MgGeV2O8 (Amm2)

MgGeV2O8 was built from MgSiV2O8 (Amm2; itself made from PVO4 by substitution) by replacing Si by Ge.

We optimised the atoms and lattice with plane-wave PBE in GPAW, keeping the symmetry. We then ran the hybrid HSE03 (VASP) on the result. For comparison we relaxed it with the machine-learned potential PET-OMat-S.

Computing times, on virtual CPUs of a shared server
Method | k-points | One run
PBE (GPAW) | 4×5×5 | 5.4 min on 2 CPUs
HSE03 (VASP) | 2×3×3 | not given
PET-OMat-S | n/a | under 1 s on 1 CPU
One run is the wall time to compute the 12-atom cell from scratch, at fixed geometry with those k-points, plus any analysis of its bands, orbitals and charges, which differs between methods.

A machine-learned potential finds that this structure, once disturbed, distorts and gains at least 98 meV per atom.

The crystal is orthorhombic, Amm2 (No. 38), with a = 5.974 Å, b = 5.509 Å, c = 8.667 Å. Its sites are O 4e (1/2, 0.274, 0.009), 4d (0, 0.252, 0.486), 4c (0.254, 0, 0.301), 4c (0.228, 0, 0.713); Mg 2b (1/2, 0, 0.154); Ge 2a (0, 0, 0.843); V 4c (0.263, 0, 0.493). Mg has 4 O at 1.94 to 1.96 Å; V has 6 O at 1.67 to 2.09 Å; Ge has 4 O at 1.77 to 1.85 Å.

Property | Method and value
Band gap (eV) | PBE gives 0.80, HSE03 gives 1.90
Formation energy (eV/atom) | PBE gives −1.965
Volume per atom (Å³) | PBE gives 11.89, PET-OMat-S gives 11.87
Harmonic-mean hole mass (m_e) | PBE gives 1.68

In PBE the gap is direct; the valence edge is mainly O p; the conduction edge is mainly V d. Local-orbital LDA in the program CP2K disagrees on the volume per atom, giving 10.84 Å³.

At 0 K, PET-OMat-S finds it unstable, with imaginary vibration at the zone centre (down to 165i cm⁻¹).